Relaxed structures: In2GaAs3

Films of In2GaAs3 with (11-20) faces were cut to different thicknesses. Each has the bulk's composition, and bare surfaces. Indices refer to the conventional cell of the ordered crystal (P3m1). On the cubic axes of the simpler crystal in which Ga and In aren't told apart, (11-20) is of the type {110}. The in-plane lattice was held at the bulk's, and all atoms relaxed.

The (11-20) surface of In2GaAs3 (P3m1), 4.3 Å film, relaxed in PBE (VASP):
12
Lattice="10.4957 0 0 0 7.4068 0 0 0 15.1389" pbc="T T F"
As 1.119 1.344 6.178
As 8.024 3.919 6.15
As 4.367 6.392 6.394
Ga 3.326 1.075 7.249
In 10.436 3.493 7.202
In 6.838 5.997 7.309
In 6.838 2.294 7.83
Ga 3.326 4.778 7.89
In 10.436 7.197 7.937
As 4.367 2.689 8.745
As 8.024 0.216 8.989
As 1.119 5.047 8.961

The (11-20) surface of In2GaAs3 (P3m1), 6.4 Å film, relaxed in PBE (VASP):
18
Lattice="10.4957 0 0 0 7.4068 0 0 0 17.2779" pbc="T T F"
As 1.033 1.176 6.2
As 7.839 3.65 6.181
As 4.21 6.215 6.399
In 10.417 3.507 6.813
In 6.824 5.997 6.856
Ga 3.354 1.065 7.001
In 0.257 0.222 8.639
As 8.041 0.182 8.639
As 4.376 2.679 8.639
In 7.107 2.708 8.639
As 1.088 5.076 8.639
Ga 3.614 5.166 8.639
Ga 3.354 1.065 10.277
In 6.824 5.997 10.422
In 10.417 3.507 10.465
As 4.21 6.215 10.879
As 1.033 1.176 11.077
As 7.839 3.65 11.097

The (11-20) surface of In2GaAs3 (P3m1), 8.6 Å film, relaxed in PBE (VASP):
24
Lattice="10.4957 0 0 0 7.4068 0 0 0 19.4168" pbc="T T F"
As 7.861 3.673 6.117
As 1.048 1.191 6.153
As 4.195 6.207 6.446
In 10.397 3.462 6.917
In 6.785 5.932 6.986
Ga 3.311 1.032 7.118
In 0.155 0.116 8.45
In 7.04 2.601 8.441
Ga 3.557 5.065 8.584
As 7.977 0.115 8.714
As 4.344 2.615 8.721
As 1.055 5.025 8.712
As 1.055 1.322 10.705
As 7.977 3.819 10.702
As 4.344 6.319 10.696
Ga 3.557 1.361 10.832
In 0.155 3.819 10.967
In 7.04 6.305 10.976
Ga 3.311 4.735 12.299
In 6.785 2.229 12.431
In 10.397 7.165 12.5
As 4.195 2.504 12.971
As 1.048 4.894 13.263
As 7.861 7.376 13.3
